Computed properties of TiCu3Zn4 (P4/mmm)

The starting structure is a calculated one from the Alexandria database (agm006065639).

How was it computed?
Structure relaxed by r2SCAN in our DFT code. Relaxed separately: the hybrid HSE06 (our DFT code) and PBEsol (our DFT code).

Computing times, on virtual CPUs of a shared AMD EPYC server
Method | k-points | One run
r2SCAN (our DFT code) | 9×9×6 | 50 s on 1 CPU
r2SCAN (GPAW) | 9×9×6 | not given
PBEsol (our DFT code) | 9×9×6 | 34 s on 1 CPU
r2SCAN (our DFT code, second run) | 9×9×6 | 32 s on 1 CPU
MS-PBEl (VASP) | 9×9×6 | not given
HSE06 (our DFT code) | 7×7×5 | 42 s on 4 CPUs
One run is the wall time to compute the 8-atom cell from scratch, at fixed geometry with those k-points, plus any analysis of its bands, orbitals and charges, which differs between methods.

The resistivity is only the part that phonons cause in a perfect, ordered crystal, by the Boltzmann equation with harmonic phonons and no thermal expansion. In tests, half of 74 compounds measured 1.1 to 2 times r2SCAN's value, or 1.2 to 2.1 times PBEsol's, in part from their defects. A quarter measured more, carbides often several times as much, and a few about a third less than was computed. The mean over directions is the inverse of the mean conductivity, and is near a polycrystal's value. HSE06 tends to make a metal's bands too wide and its moments too large, so a GGA is often nearer to measurement. The density of states is a broadened average over interpolated bands, and can be 20% or more from the value at the Fermi level itself.

What does the calculation predict?
Formation energy (eV/atom): r2SCAN gives −0.108, HSE06 gives −0.077, PBEsol gives −0.108
Volume per atom (Å³): r2SCAN gives 13.21, HSE06 gives 13.74, PBEsol gives 13.02
Resistivity from phonons at 300 K (mean over directions), in μΩ cm: PBEsol gives 22.5
Bulk modulus (GPa): PBEsol gives 130
Density of states at E_F (states/eV per atom): r2SCAN gives 0.49, HSE06 gives 0.46, PBEsol gives 0.51

It has no band gap in r2SCAN. It has none in HSE06 either.

What is known of its stability?
At 0 K, PBEsol finds no imaginary vibration in a supercell of 144 atoms.

Where are the atoms?
The crystal is tetragonal, P4/mmm (No. 123), with a = 3.939 Å, c = 6.813 Å. Its sites are Ti 1a (0, 0, 0); Cu 1b (0, 0, 1/2), 1c (1/2, 1/2, 0), 1d (1/2, 1/2, 1/2); Zn 4i (0, 1/2, 0.265).